Relaxed structures: Ba2GeTe2F2

In Ba2GeTe2F2, every Ba atom was replaced by Ca, Sr or Pb. Each began in the structure of Ba2GeTe2F2, and the atoms and the lattice relaxed within its symmetry.

Ba2GeTe2F2 (P-4m2), relaxed in HSE06 (our DFT code):
{"group": "P-4m2", "cell": {"a": 4.474, "c": 10.299}, "sites": [["Ba", "2g", 0, 0.5, 0.3586], ["F", "1c", 0.5, 0.5, 0.5], ["F", "1d", 0, 0, 0.5], ["Ge", "1a", 0, 0, 0], ["Te", "2g", 0, 0.5, 0.818]]}

Ba2GeTe2F2 (P-4m2), relaxed in PBEsol+SOC (our DFT code):
{"group": "P-4m2", "cell": {"a": 4.432, "c": 10.077}, "sites": [["Ba", "2g", 0, 0.5, 0.3581], ["F", "1c", 0.5, 0.5, 0.5], ["F", "1d", 0, 0, 0.5], ["Ge", "1a", 0, 0, 0], ["Te", "2g", 0, 0.5, 0.816]]}

Ba2GeTe2F2 (P-4m2), relaxed in SCAN+rVV10 (VASP):
{"group": "P-4m2", "cell": {"a": 4.496, "c": 9.928}, "sites": [["Ba", "2g", 0, 0.5, 0.3578], ["F", "1c", 0.5, 0.5, 0.5], ["F", "1d", 0, 0, 0.5], ["Ge", "1a", 0, 0, 0], ["Te", "2g", 0, 0.5, 0.8173]]}

Ba2GeTe2F2 (P-4m2), relaxed in LC-ωPBE (our DFT code):
{"group": "P-4m2", "cell": {"a": 4.451, "c": 10.269}, "sites": [["Ba", "2g", 0, 0.5, 0.3574], ["F", "1c", 0.5, 0.5, 0.5], ["F", "1d", 0, 0, 0.5], ["Ge", "1a", 0, 0, 0], ["Te", "2g", 0, 0.5, 0.8176]]}

Ba2GeTe2F2 (P-4m2), relaxed in BLYP (SIESTA):
{"group": "P-4m2", "cell": {"a": 4.585, "c": 10.559}, "sites": [["Ba", "2g", 0, 0.5, 0.3594], ["F", "1c", 0.5, 0.5, 0.5], ["F", "1d", 0, 0, 0.5], ["Ge", "1a", 0, 0, 0], ["Te", "2g", 0, 0.5, 0.8146]]}

Ca2GeTe2F2 (P-4m2), unstable to distortion according to a learned potential, relaxed in PBEsol (VASP):
{"group": "P-4m2", "cell": {"a": 4.022, "c": 9.901}, "sites": [["Ca", "2g", 0, 0.5, 0.3749], ["F", "1c", 0.5, 0.5, 0.5], ["F", "1d", 0, 0, 0.5], ["Ge", "1a", 0, 0, 0], ["Te", "2g", 0, 0.5, 0.7959]]}

Ca2GeTe2F2 (P-4m2), unstable to distortion according to a learned potential, relaxed in r2SCAN (our DFT code):
{"group": "P-4m2", "cell": {"a": 4.06, "c": 9.97}, "sites": [["Ca", "2g", 0, 0.5, 0.3762], ["F", "1c", 0.5, 0.5, 0.5], ["F", "1d", 0, 0, 0.5], ["Ge", "1a", 0, 0, 0], ["Te", "2g", 0, 0.5, 0.7956]]}

Ca2GeTe2F2 (P-4m2), unstable to distortion according to a learned potential, relaxed in PBEsol+SOC (our DFT code):
{"group": "P-4m2", "cell": {"a": 4.018, "c": 9.904}, "sites": [["Ca", "2g", 0, 0.5, 0.3754], ["F", "1c", 0.5, 0.5, 0.5], ["F", "1d", 0, 0, 0.5], ["Ge", "1a", 0, 0, 0], ["Te", "2g", 0, 0.5, 0.7955]]}

Ca2GeTe2F2 (P-4m2), unstable to distortion according to a learned potential, relaxed in SCAN+rVV10 (VASP):
{"group": "P-4m2", "cell": {"a": 4.044, "c": 9.911}, "sites": [["Ca", "2g", 0, 0.5, 0.3747], ["F", "1c", 0.5, 0.5, 0.5], ["F", "1d", 0, 0, 0.5], ["Ge", "1a", 0, 0, 0], ["Te", "2g", 0, 0.5, 0.7964]]}

Ca2GeTe2F2 (P-4m2), unstable to distortion according to a learned potential, relaxed in LC-ωPBE (our DFT code):
{"group": "P-4m2", "cell": {"a": 4.054, "c": 9.958}, "sites": [["Ca", "2g", 0, 0.5, 0.3741], ["F", "1c", 0.5, 0.5, 0.5], ["F", "1d", 0, 0, 0.5], ["Ge", "1a", 0, 0, 0], ["Te", "2g", 0, 0.5, 0.7967]]}

Sr2GeTe2F2 (P-4m2), unstable to distortion according to a learned potential, relaxed in PBEsol (VASP):
{"group": "P-4m2", "cell": {"a": 4.215, "c": 10.033}, "sites": [["F", "1c", 0.5, 0.5, 0.5], ["F", "1d", 0, 0, 0.5], ["Ge", "1a", 0, 0, 0], ["Sr", "2g", 0, 0.5, 0.3669], ["Te", "2g", 0, 0.5, 0.8054]]}

Sr2GeTe2F2 (P-4m2), unstable to distortion according to a learned potential, relaxed in r2SCAN (our DFT code):
{"group": "P-4m2", "cell": {"a": 4.26, "c": 10.101}, "sites": [["F", "1c", 0.5, 0.5, 0.5], ["F", "1d", 0, 0, 0.5], ["Ge", "1a", 0, 0, 0], ["Sr", "2g", 0, 0.5, 0.3683], ["Te", "2g", 0, 0.5, 0.805]]}

Sr2GeTe2F2 (P-4m2), unstable to distortion according to a learned potential, relaxed in PBEsol+SOC (our DFT code):
{"group": "P-4m2", "cell": {"a": 4.21, "c": 10.027}, "sites": [["F", "1c", 0.5, 0.5, 0.5], ["F", "1d", 0, 0, 0.5], ["Ge", "1a", 0, 0, 0], ["Sr", "2g", 0, 0.5, 0.3675], ["Te", "2g", 0, 0.5, 0.8049]]}

Sr2GeTe2F2 (P-4m2), unstable to distortion according to a learned potential, relaxed in SCAN+rVV10 (VASP):
{"group": "P-4m2", "cell": {"a": 4.247, "c": 9.992}, "sites": [["F", "1c", 0.5, 0.5, 0.5], ["F", "1d", 0, 0, 0.5], ["Ge", "1a", 0, 0, 0], ["Sr", "2g", 0, 0.5, 0.3674], ["Te", "2g", 0, 0.5, 0.8056]]}

Sr2GeTe2F2 (P-4m2), unstable to distortion according to a learned potential, relaxed in LC-ωPBE (our DFT code):
{"group": "P-4m2", "cell": {"a": 4.235, "c": 10.128}, "sites": [["F", "1c", 0.5, 0.5, 0.5], ["F", "1d", 0, 0, 0.5], ["Ge", "1a", 0, 0, 0], ["Sr", "2g", 0, 0.5, 0.3665], ["Te", "2g", 0, 0.5, 0.806]]}

Pb2GeTe2F2 (P-4m2), unstable to distortion according to a learned potential, relaxed in PBEsol (VASP):
{"group": "P-4m2", "cell": {"a": 4.178, "c": 10.038}, "sites": [["F", "1c", 0.5, 0.5, 0.5], ["F", "1d", 0, 0, 0.5], ["Ge", "1a", 0, 0, 0], ["Pb", "2g", 0, 0.5, 0.3545], ["Te", "2g", 0, 0.5, 0.8075]]}

Pb2GeTe2F2 (P-4m2), unstable to distortion according to a learned potential, relaxed in r2SCAN (our DFT code):
{"group": "P-4m2", "cell": {"a": 4.229, "c": 10.118}, "sites": [["F", "1c", 0.5, 0.5, 0.5], ["F", "1d", 0, 0, 0.5], ["Ge", "1a", 0, 0, 0], ["Pb", "2g", 0, 0.5, 0.3568], ["Te", "2g", 0, 0.5, 0.8077]]}

Pb2GeTe2F2 (P-4m2), unstable to distortion according to a learned potential, relaxed in PBEsol+SOC (our DFT code):
{"group": "P-4m2", "cell": {"a": 4.18, "c": 10.0}, "sites": [["F", "1c", 0.5, 0.5, 0.5], ["F", "1d", 0, 0, 0.5], ["Ge", "1a", 0, 0, 0], ["Pb", "2g", 0, 0.5, 0.3538], ["Te", "2g", 0, 0.5, 0.8081]]}

Pb2GeTe2F2 (P-4m2), unstable to distortion according to a learned potential, relaxed in SCAN+rVV10 (VASP):
{"group": "P-4m2", "cell": {"a": 4.201, "c": 9.995}, "sites": [["F", "1c", 0.5, 0.5, 0.5], ["F", "1d", 0, 0, 0.5], ["Ge", "1a", 0, 0, 0], ["Pb", "2g", 0, 0.5, 0.3549], ["Te", "2g", 0, 0.5, 0.8081]]}

Pb2GeTe2F2 (P-4m2), unstable to distortion according to a learned potential, relaxed in LC-ωPBE (our DFT code):
{"group": "P-4m2", "cell": {"a": 4.195, "c": 10.134}, "sites": [["F", "1c", 0.5, 0.5, 0.5], ["F", "1d", 0, 0, 0.5], ["Ge", "1a", 0, 0, 0], ["Pb", "2g", 0, 0.5, 0.356], ["Te", "2g", 0, 0.5, 0.8067]]}

Pb2GeTe2F2 (P-4m2), unstable to distortion according to a learned potential, relaxed in BLYP (SIESTA):
{"group": "P-4m2", "cell": {"a": 4.357, "c": 10.514}, "sites": [["F", "1c", 0.5, 0.5, 0.5], ["F", "1d", 0, 0, 0.5], ["Ge", "1a", 0, 0, 0], ["Pb", "2g", 0, 0.5, 0.3582], ["Te", "2g", 0, 0.5, 0.8078]]}

Pb2GeTe2F2 (P-4m2), held on the lattice of Ba2GeTe2F2, relaxed in HSE06 (our DFT code):
{"group": "P-4m2", "cell": {"a": 4.474, "c": 10.299}, "sites": [["F", "1c", 0.5, 0.5, 0.5], ["F", "1d", 0, 0, 0.5], ["Ge", "1a", 0, 0, 0], ["Pb", "2g", 0, 0.5, 0.3624], ["Te", "2g", 0, 0.5, 0.8102]]}

Pb2GeTe2F2 (P-4m2), held on the lattice of Ba2GeTe2F2, relaxed in PBEsol (VASP):
{"group": "P-4m2", "cell": {"a": 4.43, "c": 10.076}, "sites": [["F", "1c", 0.5, 0.5, 0.5], ["F", "1d", 0, 0, 0.5], ["Ge", "1a", 0, 0, 0], ["Pb", "2g", 0, 0.5, 0.3612], ["Te", "2g", 0, 0.5, 0.8083]]}

Pb2GeTe2F2 (P-4m2), held on the lattice of Ba2GeTe2F2, relaxed in r2SCAN (our DFT code):
{"group": "P-4m2", "cell": {"a": 4.5, "c": 10.15}, "sites": [["F", "1c", 0.5, 0.5, 0.5], ["F", "1d", 0, 0, 0.5], ["Ge", "1a", 0, 0, 0], ["Pb", "2g", 0, 0.5, 0.3644], ["Te", "2g", 0, 0.5, 0.8082]]}

Pb2GeTe2F2 (P-4m2), held on the lattice of Ba2GeTe2F2, relaxed in PBEsol+SOC (our DFT code):
{"group": "P-4m2", "cell": {"a": 4.432, "c": 10.078}, "sites": [["F", "1c", 0.5, 0.5, 0.5], ["F", "1d", 0, 0, 0.5], ["Ge", "1a", 0, 0, 0], ["Pb", "2g", 0, 0.5, 0.3608], ["Te", "2g", 0, 0.5, 0.8101]]}

Pb2GeTe2F2 (P-4m2), held on the lattice of Ba2GeTe2F2, relaxed in SCAN+rVV10 (VASP):
{"group": "P-4m2", "cell": {"a": 4.496, "c": 9.929}, "sites": [["F", "1c", 0.5, 0.5, 0.5], ["F", "1d", 0, 0, 0.5], ["Ge", "1a", 0, 0, 0], ["Pb", "2g", 0, 0.5, 0.3632], ["Te", "2g", 0, 0.5, 0.8082]]}

Pb2GeTe2F2 (P-4m2), held on the lattice of Ba2GeTe2F2, relaxed in LC-ωPBE (our DFT code):
{"group": "P-4m2", "cell": {"a": 4.452, "c": 10.269}, "sites": [["F", "1c", 0.5, 0.5, 0.5], ["F", "1d", 0, 0, 0.5], ["Ge", "1a", 0, 0, 0], ["Pb", "2g", 0, 0.5, 0.3621], ["Te", "2g", 0, 0.5, 0.8079]]}
